Relaxed structures: AlGaTe2

In AlGaTe2, every Te atom was replaced by S or Se. Each began in the structure of AlGaTe2, and the atoms and the lattice relaxed within its symmetry.

AlGaTe2 (Cm), relaxed in LDA (GPAW):
{"group": "Cm", "cell": {"a": 17.107, "b": 4.058, "c": 10.327, "beta": 103.94}, "sites": [["Al", "2a", 0.247, 0.5, 0.2952], ["Al", "2a", 0.253, 0, 0.7048], ["Al", "2a", 0.4348, 0.5, 0.9118], ["Ga", "2a", 0.0629, 0, 0.0842], ["Ga", "2a", 0.1419, 0.5, 0.4203], ["Ga", "2a", 0.358, 0, 0.5796], ["Te", "2a", 0.0427, 0, 0.3322], ["Te", "2a", 0.1522, 0.5, 0.681], ["Te", "2a", 0.1581, 0.5, 0.0504], ["Te", "2a", 0.3424, 0, 0.9521], ["Te", "2a", 0.3484, 0, 0.3205], ["Te", "2a", 0.4586, 0.5, 0.668]]}

AlGaTe2 (Cm), relaxed in HSE06+D3(BJ) (our DFT code):
{"group": "Cm", "cell": {"a": 17.157, "b": 4.045, "c": 10.329, "beta": 104.1}, "sites": [["Al", "2a", 0.2468, 0.5, 0.2947], ["Al", "2a", 0.2532, 0, 0.7054], ["Al", "2a", 0.4344, 0.5, 0.9118], ["Ga", "2a", 0.0627, 0, 0.0834], ["Ga", "2a", 0.1425, 0.5, 0.4205], ["Ga", "2a", 0.3575, 0, 0.5795], ["Te", "2a", 0.0428, 0, 0.3317], ["Te", "2a", 0.153, 0.5, 0.6811], ["Te", "2a", 0.1581, 0.5, 0.0499], ["Te", "2a", 0.3427, 0, 0.9523], ["Te", "2a", 0.3477, 0, 0.3205], ["Te", "2a", 0.4584, 0.5, 0.6692]]}

AlGaS2 (Cm), relaxed in rVV10 (our DFT code):
{"group": "Cm", "cell": {"a": 15.993, "b": 3.647, "c": 9.508, "beta": 103.36}, "sites": [["Al", "2a", 0.2425, 0, 0.715], ["Al", "2a", 0.2569, 0.5, 0.2849], ["Al", "2a", 0.4291, 0.5, 0.9001], ["Ga", "2a", 0.0667, 0, 0.0918], ["Ga", "2a", 0.1432, 0.5, 0.4247], ["Ga", "2a", 0.3554, 0, 0.5738], ["S", "2a", 0.0485, 0, 0.3369], ["S", "2a", 0.1524, 0.5, 0.6863], ["S", "2a", 0.1619, 0.5, 0.0642], ["S", "2a", 0.343, 0, 0.9363], ["S", "2a", 0.3487, 0, 0.3176], ["S", "2a", 0.4517, 0.5, 0.6684]]}

AlGaS2 (Cm), relaxed in LDA (GPAW):
{"group": "Cm", "cell": {"a": 15.649, "b": 3.56, "c": 9.278, "beta": 103.53}, "sites": [["Al", "2a", 0.2408, 0, 0.7131], ["Al", "2a", 0.2588, 0.5, 0.2867], ["Al", "2a", 0.4283, 0.5, 0.9002], ["Ga", "2a", 0.0678, 0, 0.093], ["Ga", "2a", 0.1454, 0.5, 0.4288], ["Ga", "2a", 0.3539, 0, 0.5705], ["S", "2a", 0.0498, 0, 0.3383], ["S", "2a", 0.1485, 0.5, 0.6869], ["S", "2a", 0.1624, 0.5, 0.0633], ["S", "2a", 0.341, 0, 0.9377], ["S", "2a", 0.3524, 0, 0.3159], ["S", "2a", 0.4508, 0.5, 0.6657]]}

AlGaS2 (Cm), relaxed in HSE06+D3(BJ) (our DFT code):
{"group": "Cm", "cell": {"a": 15.711, "b": 3.555, "c": 9.286, "beta": 103.62}, "sites": [["Al", "2a", 0.2419, 0, 0.7123], ["Al", "2a", 0.2578, 0.5, 0.2876], ["Al", "2a", 0.4281, 0.5, 0.901], ["Ga", "2a", 0.0681, 0, 0.0923], ["Ga", "2a", 0.1442, 0.5, 0.4287], ["Ga", "2a", 0.3551, 0, 0.5707], ["S", "2a", 0.0504, 0, 0.337], ["S", "2a", 0.15, 0.5, 0.6858], ["S", "2a", 0.1618, 0.5, 0.064], ["S", "2a", 0.3412, 0, 0.9371], ["S", "2a", 0.351, 0, 0.3169], ["S", "2a", 0.4503, 0.5, 0.6666]]}

AlGaSe2 (Cm), relaxed in rVV10 (our DFT code):
{"group": "Cm", "cell": {"a": 16.643, "b": 3.843, "c": 9.939, "beta": 103.81}, "sites": [["Al", "2a", 0.2473, 0, 0.7114], ["Al", "2a", 0.2522, 0.5, 0.2884], ["Al", "2a", 0.4316, 0.5, 0.9045], ["Ga", "2a", 0.0647, 0, 0.0883], ["Ga", "2a", 0.1426, 0.5, 0.4213], ["Ga", "2a", 0.3564, 0, 0.5776], ["Se", "2a", 0.0446, 0, 0.3348], ["Se", "2a", 0.1527, 0.5, 0.6839], ["Se", "2a", 0.1606, 0.5, 0.0567], ["Se", "2a", 0.3433, 0, 0.9445], ["Se", "2a", 0.3483, 0, 0.3194], ["Se", "2a", 0.4559, 0.5, 0.6692]]}

AlGaSe2 (Cm), relaxed in LDA (GPAW):
{"group": "Cm", "cell": {"a": 16.241, "b": 3.735, "c": 9.674, "beta": 104.17}, "sites": [["Al", "2a", 0.2454, 0, 0.7086], ["Al", "2a", 0.2543, 0.5, 0.2912], ["Al", "2a", 0.4306, 0.5, 0.9044], ["Ga", "2a", 0.0661, 0, 0.0897], ["Ga", "2a", 0.1447, 0.5, 0.426], ["Ga", "2a", 0.3548, 0, 0.5736], ["Se", "2a", 0.0467, 0, 0.3358], ["Se", "2a", 0.1491, 0.5, 0.6848], ["Se", "2a", 0.1609, 0.5, 0.0571], ["Se", "2a", 0.3413, 0, 0.9445], ["Se", "2a", 0.3518, 0, 0.3175], ["Se", "2a", 0.4542, 0.5, 0.6667]]}

AlGaSe2 (Cm), relaxed in HSE06+D3(BJ) (our DFT code):
{"group": "Cm", "cell": {"a": 16.298, "b": 3.728, "c": 9.682, "beta": 104.31}, "sites": [["Al", "2a", 0.2461, 0, 0.7084], ["Al", "2a", 0.2537, 0.5, 0.2914], ["Al", "2a", 0.4304, 0.5, 0.9048], ["Ga", "2a", 0.0662, 0, 0.089], ["Ga", "2a", 0.1443, 0.5, 0.4259], ["Ga", "2a", 0.3553, 0, 0.5738], ["Se", "2a", 0.0471, 0, 0.3348], ["Se", "2a", 0.1503, 0.5, 0.6842], ["Se", "2a", 0.1606, 0.5, 0.0575], ["Se", "2a", 0.3416, 0, 0.9441], ["Se", "2a", 0.3506, 0, 0.3182], ["Se", "2a", 0.4539, 0.5, 0.6679]]}

AlGaSe2 (Cm), held on the lattice of AlGaTe2, relaxed in r2SCAN+D3(BJ) (our DFT code):
{"group": "Cm", "cell": {"a": 17.797, "b": 4.093, "c": 10.639, "beta": 106.24}, "sites": [["Al", "2a", 0.2429, 0.5, 0.2964], ["Al", "2a", 0.2567, 0, 0.7028], ["Al", "2a", 0.434, 0.5, 0.8972], ["Ga", "2a", 0.0625, 0, 0.0972], ["Ga", "2a", 0.1456, 0.5, 0.4204], ["Ga", "2a", 0.3534, 0, 0.5778], ["Se", "2a", 0.0586, 0, 0.3352], ["Se", "2a", 0.1494, 0.5, 0.0799], ["Se", "2a", 0.1726, 0.5, 0.6703], ["Se", "2a", 0.3287, 0, 0.3326], ["Se", "2a", 0.3541, 0, 0.9214], ["Se", "2a", 0.4416, 0.5, 0.6687]]}

AlGaSe2 (Cm), held on the lattice of AlGaTe2, relaxed in rVV10 (our DFT code):
{"group": "Cm", "cell": {"a": 17.625, "b": 4.181, "c": 10.643, "beta": 103.9}, "sites": [["Al", "2a", 0.2439, 0.5, 0.2906], ["Al", "2a", 0.2556, 0, 0.7091], ["Al", "2a", 0.4343, 0.5, 0.8965], ["Ga", "2a", 0.0618, 0, 0.096], ["Ga", "2a", 0.142, 0.5, 0.4188], ["Ga", "2a", 0.3561, 0, 0.5789], ["Se", "2a", 0.0522, 0, 0.3378], ["Se", "2a", 0.1527, 0.5, 0.0745], ["Se", "2a", 0.1705, 0.5, 0.6766], ["Se", "2a", 0.331, 0, 0.3275], ["Se", "2a", 0.3525, 0, 0.9264], ["Se", "2a", 0.4474, 0.5, 0.6672]]}

AlGaSe2 (Cm), held on the lattice of AlGaTe2, relaxed in LDA (GPAW):
{"group": "Cm", "cell": {"a": 17.108, "b": 4.058, "c": 10.326, "beta": 103.94}, "sites": [["Al", "2a", 0.2462, 0.5, 0.2944], ["Al", "2a", 0.2534, 0, 0.7048], ["Al", "2a", 0.4337, 0.5, 0.897], ["Ga", "2a", 0.0633, 0, 0.0984], ["Ga", "2a", 0.1445, 0.5, 0.4249], ["Ga", "2a", 0.3547, 0, 0.5738], ["Se", "2a", 0.0559, 0, 0.3407], ["Se", "2a", 0.1521, 0.5, 0.0766], ["Se", "2a", 0.1666, 0.5, 0.677], ["Se", "2a", 0.3345, 0, 0.3252], ["Se", "2a", 0.3509, 0, 0.9244], ["Se", "2a", 0.4441, 0.5, 0.6628]]}

AlGaSe2 (Cm), held on the lattice of AlGaTe2, relaxed in HSE06+D3(BJ) (our DFT code):
{"group": "Cm", "cell": {"a": 17.154, "b": 4.045, "c": 10.329, "beta": 104.1}, "sites": [["Al", "2a", 0.2465, 0.5, 0.2945], ["Al", "2a", 0.2532, 0, 0.7049], ["Al", "2a", 0.433, 0.5, 0.8982], ["Ga", "2a", 0.0635, 0, 0.0963], ["Ga", "2a", 0.1441, 0.5, 0.4246], ["Ga", "2a", 0.3551, 0, 0.5743], ["Se", "2a", 0.0554, 0, 0.3386], ["Se", "2a", 0.1532, 0.5, 0.0753], ["Se", "2a", 0.1661, 0.5, 0.6767], ["Se", "2a", 0.3351, 0, 0.3258], ["Se", "2a", 0.3499, 0, 0.9257], ["Se", "2a", 0.4449, 0.5, 0.6651]]}
